Relaxed structures: ZrTa2C3

In ZrTa2C3, every Zr atom was replaced by Ti, Mo or Hf. Each began in the structure of ZrTa2C3, and the atoms and the lattice relaxed within its symmetry.

TiTa2C3 (P-3m1), relaxed in PBEsol:
{"group": "P-3m1", "cell": {"a": 3.113, "c": 7.592}, "sites": [["C", "1a", 0, 0, 0], ["C", "2d", "1/3", "2/3", 0.3374], ["Ta", "2d", "1/3", "2/3", 0.8289], ["Ti", "1b", 0, 0, 0.5]]}

TiTa2C3 (P-3m1), held on the lattice of ZrTa2C3, relaxed in PBEsol:
{"group": "P-3m1", "cell": {"a": 3.186, "c": 7.824}, "sites": [["C", "1a", 0, 0, 0], ["C", "2d", "1/3", "2/3", 0.3347], ["Ta", "2d", "1/3", "2/3", 0.8295], ["Ti", "1b", 0, 0, 0.5]]}
